Relaxed structures: Ba2GeNAs

One point defect at a time was put into Ba2GeNAs: As vacancy; Ba vacancy (3-fold site); H interstitial. The perfect cell has 40 atoms. Its lattice was held, and the atoms relaxed.

Ba2GeNAs (P21/m), relaxed in r2SCAN (our DFT code):
{"group": "P2_1/m", "cell": {"a": 7.063, "b": 4.203, "c": 9.658, "beta": 109.9}, "sites": [["As", "2e", 0.4028, 0.25, 0.7265], ["Ba", "2e", 0.1955, 0.75, 0.3893], ["Ba", "2e", 0.242, 0.25, 0.0208], ["Ge", "2e", 0.1654, 0.75, 0.7104], ["N", "2e", 0.0342, 0.75, 0.8453]]}

Ba2GeNAs (P21/m), relaxed in rev-vdW-DF2 (CP2K):
{"group": "P2_1/m", "cell": {"a": 7.155, "b": 4.259, "c": 9.697, "beta": 110.64}, "sites": [["As", "2e", 0.4069, 0.25, 0.7272], ["Ba", "2e", 0.2021, 0.75, 0.3896], ["Ba", "2e", 0.2434, 0.25, 0.0221], ["Ge", "2e", 0.1638, 0.75, 0.708], ["N", "2e", 0.0302, 0.75, 0.8428]]}

A neutral As vacancy in Ba2GeNAs (P21/m), 40-atom cell, relaxed in r2SCAN (our DFT code):
39
Lattice="3.7447 0 9.0944 -7.0633 8.4062 -0.0243 -7.0633 -8.4062 -0.0243" pbc="T T T"
Ba -12.474 0.996 0.137
Ba -5.411 -3.098 0.161
Ba -5.419 1.066 0.201
Ba -5.419 5.238 0.201
N -7.786 -3.154 1.404
N -7.803 1.041 1.449
N -0.722 1.053 1.428
N -7.803 5.264 1.449
Ge -2.356 -3.284 2.435
Ge -9.419 1.183 2.41
As -10.759 -1.091 2.511
As -3.695 -1.011 2.536
As -3.729 3.152 2.498
Ge -9.191 -3.169 2.601
Ge -2.128 1.067 2.626
Ba -7.074 -0.906 3.433
Ba -7.009 -5.254 3.503
Ba -0.011 -1.196 3.457
Ba -7.036 3.152 3.495
Ba -3.367 -3.024 5.546
Ba -10.43 0.922 5.521
Ba -3.406 1.069 5.533
Ba -3.406 5.236 5.533
Ge -8.198 -1.107 6.43
Ge -8.29 3.152 6.442
Ge -1.135 -0.994 6.454
As -6.638 1.034 6.541
Ge -1.154 3.152 6.452
As -6.638 5.27 6.541
As -6.581 -3.177 6.606
As 0.482 1.076 6.63
N -9.59 -1.068 7.648
N -2.556 3.152 7.649
N -2.527 -1.034 7.673
N -2.508 -5.254 7.767
Ba -4.929 3.152 8.815
Ba -4.931 -5.254 8.884
Ba 2.108 -1.069 8.918
Ba -4.956 -1.033 8.894

A neutral As vacancy in Ba2GeNAs (P21/m), 40-atom cell, relaxed in PBEsol (our DFT code):
39
Lattice="3.6404 0 8.9184 -6.9454 8.354 0.0087 -6.9454 -8.354 0.0087" pbc="T T T"
Ba -5.321 -3.087 0.187
Ba -12.266 0.999 0.196
Ba -5.321 1.057 0.235
Ba -5.321 5.209 0.235
N -7.645 -3.136 1.409
N -0.7 1.047 1.4
N -7.662 1.045 1.453
N -7.662 5.221 1.453
Ge -2.337 -3.292 2.398
Ge -9.283 1.203 2.407
As -10.585 -1.06 2.547
As -3.64 -1.029 2.538
As -3.669 3.133 2.514
Ge -9.064 -3.139 2.599
Ge -2.119 1.05 2.591
Ba -0.028 -1.193 3.394
Ba -6.973 -0.896 3.402
Ba -6.912 -5.221 3.453
Ba -6.91 3.133 3.461
Ba -3.333 -3.012 5.471
Ba -10.278 0.924 5.48
Ba -3.366 1.058 5.471
Ba -3.366 5.208 5.471
Ge -1.154 3.133 6.342
Ge -8.082 -1.098 6.36
Ge -1.136 -0.991 6.351
As -6.567 1.032 6.431
Ge -8.173 3.133 6.357
As -6.567 5.233 6.431
As -6.505 -3.158 6.488
As 0.44 1.069 6.479
N -2.527 -5.221 7.645
N -9.486 -1.062 7.576
N -2.541 -1.027 7.568
N -2.558 3.133 7.55
Ba -4.904 -5.221 8.737
Ba 2.022 -1.066 8.743
Ba -4.892 3.133 8.661
Ba -4.924 -1.022 8.752

A neutral As vacancy in Ba2GeNAs (P21/m), 40-atom cell, relaxed in rev-vdW-DF2 (CP2K):
39
Lattice="3.7495 0 9.069 -7.1553 8.5185 0.0099 -7.1553 -8.5185 0.0099" pbc="T T T"
Ba -5.482 -3.141 0.195
Ba -12.637 1.011 0.205
Ba -5.485 1.081 0.234
Ba -5.485 5.308 0.234
N -7.873 -3.191 1.468
N -7.902 1.077 1.505
N -0.718 1.061 1.458
N -7.902 5.312 1.505
Ge -2.4 -3.383 2.456
Ge -9.555 1.254 2.466
As -3.824 3.194 2.509
As -10.947 -1.084 2.568
As -3.791 -1.046 2.558
Ge -9.32 -3.21 2.668
Ge -2.165 1.081 2.658
Ba -7.047 -5.324 3.533
Ba 0.008 -1.217 3.461
Ba -7.147 -0.912 3.471
Ba -7.075 3.194 3.537
Ba -3.524 1.08 5.541
Ba -3.524 5.309 5.541
Ba -3.483 -3.062 5.553
Ba -10.638 0.933 5.562
Ge -8.339 -1.127 6.448
Ge -1.183 -1.002 6.438
Ge -1.196 3.194 6.423
Ge -8.433 3.194 6.452
As -6.668 -3.219 6.641
As -6.728 1.042 6.576
As 0.488 1.089 6.631
As -6.728 5.347 6.576
N -2.64 3.194 7.624
N -2.601 -5.324 7.745
N -9.779 -1.077 7.667
N -2.624 -1.053 7.657
Ba -5.032 3.194 8.796
Ba -5.043 -5.324 8.893
Ba 2.082 -1.086 8.893
Ba -5.073 -1.044 8.903

A neutral Ba vacancy (3-fold site) in Ba2GeNAs (P21/m), 40-atom cell, relaxed in r2SCAN (our DFT code):
39
Lattice="3.7447 0 9.0944 -7.0633 8.4062 -0.0243 -7.0633 -8.4062 -0.0243" pbc="T T T"
Ba -5.563 -3.272 0.148
Ba -5.375 1.045 0.128
Ba -12.626 1.17 0.124
Ba -5.375 5.26 0.128
N -7.813 1.064 1.407
N -7.813 5.24 1.407
N -7.734 -2.92 1.636
N -0.67 0.818 1.66
As -10.826 -1.059 2.448
As -3.778 -5.254 2.49
Ge -9.297 -3.095 2.54
As -3.762 -1.043 2.472
As -3.703 3.152 2.493
Ge -2.141 -3.162 2.631
Ge -2.234 0.993 2.565
Ge -9.204 1.061 2.606
Ba -7.129 -5.254 3.355
Ba -6.901 3.152 3.428
Ba 0.103 -1.056 3.534
Ba -6.96 -1.046 3.509
Ba -3.466 -3.28 5.63
Ba -3.37 1.018 5.563
Ba -10.529 1.179 5.606
Ba -3.37 5.286 5.563
Ge -8.266 -0.96 6.431
Ge -8.023 3.152 6.37
Ge -1.166 3.152 6.438
As -6.727 -3.081 6.468
Ge -1.202 -1.142 6.455
As 0.337 0.98 6.492
As -6.542 1.043 6.612
As -6.542 5.261 6.612
N -2.451 -5.254 7.429
N -2.577 -1.124 7.676
N -9.64 -0.977 7.652
N -2.54 3.152 7.654
Ba -4.955 -1.101 8.891
Ba 2.108 -1 8.915
Ba -4.947 3.152 8.888

A neutral Ba vacancy (3-fold site) in Ba2GeNAs (P21/m), 40-atom cell, relaxed in PBEsol (our DFT code):
39
Lattice="3.6404 0 8.9184 -6.9454 8.354 0.0087 -6.9454 -8.354 0.0087" pbc="T T T"
Ba -5.452 -3.251 0.183
Ba -5.287 1.039 0.164
Ba -12.398 1.162 0.192
Ba -5.287 5.227 0.164
N -7.672 1.053 1.39
N -7.672 5.213 1.39
N -7.596 -2.903 1.621
N -0.651 0.815 1.613
As -3.718 -5.221 2.491
Ge -9.169 -3.074 2.514
As -3.691 -1.061 2.51
As -10.637 -1.028 2.519
Ge -2.224 0.985 2.505
As -3.638 3.133 2.547
Ge -2.127 -3.151 2.587
Ge -9.073 1.063 2.595
Ba -7.024 -5.221 3.322
Ba -6.816 3.133 3.409
Ba 0.069 -1.058 3.465
Ba -6.877 -1.03 3.473
Ba -3.327 1.016 5.482
Ba -3.327 5.25 5.482
Ba -3.43 -3.254 5.55
Ba -10.376 1.166 5.559
As -6.661 -3.068 6.344
As 0.285 0.98 6.335
Ge -7.941 3.133 6.284
Ge -1.154 3.133 6.341
Ge -1.199 -1.138 6.355
Ge -8.145 -0.951 6.364
As -6.467 1.025 6.48
As -6.467 5.24 6.48
N -2.463 -5.221 7.357
N -2.547 3.133 7.55
N -2.583 -1.116 7.576
N -9.529 -0.972 7.585
Ba -4.923 -1.077 8.741
Ba 2.022 -1.011 8.733
Ba -4.912 3.133 8.733

A neutral Ba vacancy (3-fold site) in Ba2GeNAs (P21/m), 40-atom cell, relaxed in rev-vdW-DF2 (CP2K):
39
Lattice="3.7495 0 9.069 -7.1553 8.5185 0.0099 -7.1553 -8.5185 0.0099" pbc="T T T"
Ba -5.623 -3.298 0.176
Ba -5.438 1.063 0.169
Ba -12.778 1.169 0.186
Ba -5.438 5.326 0.169
N -7.895 1.089 1.483
N -7.895 5.3 1.483
N -7.822 -2.927 1.695
N -0.667 0.797 1.685
As -3.887 -5.324 2.495
As -3.851 -1.101 2.456
As -11.006 -1.029 2.466
As -3.791 3.194 2.539
Ge -9.407 -3.1 2.621
Ge -2.252 0.97 2.611
Ge -2.187 -3.215 2.667
Ge -9.343 1.086 2.677
Ba -7.215 -5.324 3.366
Ba 0.162 -1.111 3.535
Ba -6.993 -1.019 3.545
Ba -6.95 3.194 3.461
Ba -3.615 -3.307 5.639
Ba -3.479 1.052 5.574
Ba -10.771 1.178 5.649
Ba -3.479 5.337 5.574
Ge -1.259 -1.161 6.423
Ge -8.414 -0.968 6.433
Ge -8.176 3.194 6.361
Ge -1.188 3.194 6.429
As -6.829 -3.116 6.521
As 0.327 0.987 6.511
As -6.631 1.043 6.642
As -6.631 5.346 6.642
N -2.541 -5.324 7.397
N -2.678 -1.136 7.644
N -2.631 3.194 7.626
N -9.833 -0.993 7.654
Ba -5.07 -1.092 8.904
Ba 2.085 -1.037 8.894
Ba -5.056 3.194 8.896

A neutral H interstitial in Ba2GeNAs (P21/m), 40-atom cell, relaxed in r2SCAN (our DFT code):
41
Lattice="3.7447 0 9.0944 -7.0633 8.4062 -0.0243 -7.0633 -8.4062 -0.0243" pbc="T T T"
Ba -5.409 -3.143 0.184
Ba -5.411 1.044 0.184
Ba -12.482 1.103 0.194
Ba -5.419 5.203 0.218
N -7.798 -3.146 1.359
N -7.8 1.046 1.361
N -0.75 1.048 1.429
N -7.814 5.26 1.402
As -10.793 -1.051 2.414
As -3.733 -5.256 2.484
As -3.725 -1.049 2.541
As -3.735 3.156 2.482
Ge -9.175 -3.144 2.576
Ge -9.178 1.043 2.578
Ge -2.106 -3.167 2.675
Ge -2.106 1.069 2.676
Ba -6.955 -1.049 3.46
Ba -6.946 -5.233 3.553
Ba 0.144 -1.05 3.597
Ba -6.949 3.131 3.551
Ba -10.447 1.177 5.435
Ba -3.387 5.118 5.448
Ba -3.409 -3.12 5.555
Ba -3.409 1.017 5.556
Ge -8.17 -1.051 6.349
Ge -1.145 -1.05 6.469
Ge -1.153 3.118 6.475
Ge -8.216 3.188 6.451
As -6.643 -3.12 6.592
As -6.645 1.016 6.591
As 0.499 1.051 6.621
As -6.562 5.256 6.597
H -3.352 7.332 7.095
N -2.534 -5.236 7.694
N -2.533 -1.05 7.679
N -9.588 -1.041 7.685
N -2.536 3.136 7.693
Ba -4.945 -5.252 8.886
Ba -4.952 -1.05 8.865
Ba -4.946 3.153 8.886
Ba 2.003 -1.047 9.061

A neutral H interstitial in Ba2GeNAs (P21/m), 40-atom cell, relaxed in PBEsol (our DFT code):
41
Lattice="3.6404 0 8.9184 -6.9454 8.354 0.0087 -6.9454 -8.354 0.0087" pbc="T T T"
Ba -5.308 -3.122 0.214
Ba -5.309 1.034 0.214
Ba -12.268 1.092 0.243
Ba -5.323 5.174 0.234
N -7.65 -3.126 1.365
N -7.651 1.038 1.366
N -0.72 1.04 1.402
N -7.665 5.227 1.41
As -10.62 -1.044 2.439
As -3.677 -5.226 2.476
As -3.663 -1.044 2.542
As -3.677 3.138 2.476
Ge -9.036 -3.122 2.585
Ge -9.037 1.033 2.586
Ge -2.082 -3.15 2.654
Ge -2.082 1.063 2.655
Ba -6.846 -1.044 3.423
Ba -6.84 -5.199 3.504
Ba 0.133 -1.044 3.519
Ba -6.841 3.111 3.503
Ba -10.298 1.184 5.405
Ba -3.353 5.077 5.392
Ba -3.383 -3.101 5.492
Ba -3.383 1.012 5.493
Ge -8.083 -1.045 6.258
Ge -1.153 -1.044 6.352
Ge -1.151 3.087 6.358
Ge -8.096 3.179 6.367
As -6.569 -3.113 6.487
As -6.57 1.024 6.486
As 0.464 1.034 6.488
As -6.48 5.233 6.496
H -3.398 7.3 6.953
N -2.544 -5.199 7.578
N -9.508 -1.04 7.59
N -2.55 -1.044 7.567
N -2.545 3.111 7.578
Ba -4.92 -1.044 8.728
Ba -4.909 -5.219 8.751
Ba -4.91 3.131 8.751
Ba 1.923 -1.043 8.895

A neutral H interstitial in Ba2GeNAs (P21/m), 40-atom cell, relaxed in rev-vdW-DF2 (CP2K):
41
Lattice="3.7495 0 9.069 -7.1553 8.5185 0.0099 -7.1553 -8.5185 0.0099" pbc="T T T"
Ba -5.476 -3.186 0.218
Ba -5.476 1.057 0.218
Ba -5.488 5.278 0.244
Ba -12.643 1.111 0.255
N -7.877 -3.184 1.429
N -7.877 1.055 1.429
N -0.737 1.068 1.471
N -7.892 5.322 1.479
As -10.978 -1.065 2.448
As -3.832 -5.327 2.488
As -3.82 -1.065 2.534
As -3.833 3.198 2.488
Ge -9.301 -3.18 2.641
Ge -9.302 1.051 2.641
Ge -2.138 -3.21 2.711
Ge -2.138 1.081 2.712
Ba -7.011 -1.064 3.498
Ba -7.008 -5.3 3.585
Ba 0.189 -1.065 3.608
Ba -7.009 3.171 3.584
Ba -10.653 1.205 5.48
Ba -3.499 5.18 5.467
Ba -3.538 -3.161 5.571
Ba -3.538 1.031 5.571
Ge -8.313 -1.065 6.37
Ge -1.205 -1.065 6.449
Ge -8.36 3.239 6.467
Ge -1.205 3.151 6.457
As -6.723 -3.162 6.622
As -6.724 1.031 6.621
As 0.522 1.061 6.617
As -6.632 5.33 6.626
H -3.461 7.447 7.063
N -2.642 -5.302 7.661
N -9.779 -1.062 7.714
N -2.639 -1.065 7.653
N -2.642 3.172 7.66
Ba -5.058 -5.323 8.902
Ba -5.068 -1.065 8.876
Ba -5.059 3.194 8.902
Ba 1.998 -1.064 9.037
